Tetragonal Sc3HgGa2 from first principles

This crystal was derived from Sc3ZnGa2 (P4/mmm) by replacing Zn by Hg.

Method
r2SCAN: meta-GGA DFT (our DFT code), gave the structure
HSE06: hybrid DFT (our DFT code), relaxed for itself
PBEsol: plane-wave DFT (our DFT code), relaxed for itself
PET-OMAD-S: machine-learned potential, relaxed for itself

Computing times, on virtual CPUs of a shared Intel Xeon server
Method | k-points | One run
r2SCAN (our DFT code) | 12×12×4 | 93 s on 1 CPU
PBEsol (our DFT code) | 12×12×4 | 55 s on 1 CPU
r2SCAN+D3(BJ) (our DFT code) | 12×12×4 | 59 s on 1 CPU
HSEsol (our DFT code) | 10×10×3 | 76 s on 4 CPUs
HSE06 (our DFT code) | 10×10×3 | 78 s on 4 CPUs
PET-OMAD-S | n/a | under 1 s on 1 CPU
One run is the wall time to compute the 6-atom cell from scratch, at fixed geometry with those k-points, plus any analysis of its bands, orbitals and charges, which differs between methods.

HSE06 tends to make a metal's bands too wide and its moments too large, so a GGA is often nearer to measurement. The density of states is a broadened average over interpolated bands, and can be 20% or more from the value at the Fermi level itself.

Structure
The crystal is tetragonal (P4/mmm). Its primitive cell in extended XYZ format, in Å:
6
Lattice="3.341 0 0 0 3.341 0 0 0 10.5214" pbc="T T T"
Sc 0 0 0
Sc 0 0 3.365
Sc 0 0 7.157
Hg 1.671 1.671 5.261
Ga 1.671 1.671 1.705
Ga 1.671 1.671 8.816

Properties
Property | r2SCAN | HSE06 | PBEsol | PET-OMAD-S
Formation energy (eV/atom) | −0.605 | −0.598 | −0.610 | −0.610
Volume per atom (Å³) | 19.57 | 19.71 | 19.04 | 19.03
Bulk modulus (GPa) | n/a | 84 | 86 | 81
Density of states at E_F (states/eV per atom) | 0.56 | 0.39 | 0.63 | n/a
Shear modulus (GPa) | n/a | 42 | 37 | 33
Debye temperature from elasticity (K) | n/a | 308 | 288 | 273
Highest phonon at Γ (cm⁻¹) | 225 | 231 | 226 | 219

It has no band gap in r2SCAN, and the states at the Fermi level are mainly Sc d. It has none in HSEsol or HSE06 either. GAM in the program VASP disagrees on the formation energy, giving −0.438 eV/atom.

Stability
At 0 K, r2SCAN finds no imaginary vibration at the zone centre.